Crystal record: Lu2Sc3N5 (Immm)

The starting structure is that of ScN (Fm-3m), with 2/5 of the Sc replaced by Lu in one ordered arrangement.

Method
Structure relaxed by PBE in the program Quantum ESPRESSO. Relaxed separately: the machine-learned potential PET-OMAD-S+D3(BJ).

Computing times, on virtual CPUs of a shared server
Method | k-points | One run
PBE (Quantum ESPRESSO) | 7×7×7 | 4.9 min on 8 CPUs
PET-OMAD-S+D3(BJ) | n/a | under 1 s on 1 CPU
One run is the wall time to compute the 10-atom cell from scratch, at fixed geometry with those k-points, plus any analysis of its bands, orbitals and charges, which differs between methods.

Structure
data_Lu2Sc3N5
_symmetry_space_group_name_H-M 'Immm'
_symmetry_Int_Tables_number 71
_cell_length_a 3.255
_cell_length_b 4.608
_cell_length_c 16.274
_cell_angle_alpha 90
_cell_angle_beta 90
_cell_angle_gamma 90
loop_
_atom_site_label
_atom_site_fract_x
_atom_site_fract_y
_atom_site_fract_z
N1 0 0.5 0
N2 0.5 0 0.0997
N3 0 0.5 0.2038
Sc1 0 0 0
Sc2 0 0 0.2008
Lu1 0 0 0.399

Lu has 6 N at 2.30 to 2.33 Å; Sc has 6 N at 2.25 to 2.31 Å.

Properties
Property | PBE | PET-OMAD-S+D3(BJ)
Band gap (eV) | 0.07 | n/a
Formation energy (eV/atom) | −1.911 | −2.020
Volume per atom (Å³) | 12.20 | 11.48
Bulk modulus (GPa) | n/a | 201
Shear modulus (GPa) | n/a | 165
Highest TO phonon at Γ (cm⁻¹) | n/a | 639

Stability
At 0 K, PBE in the program VASP finds no imaginary vibration at the zone centre.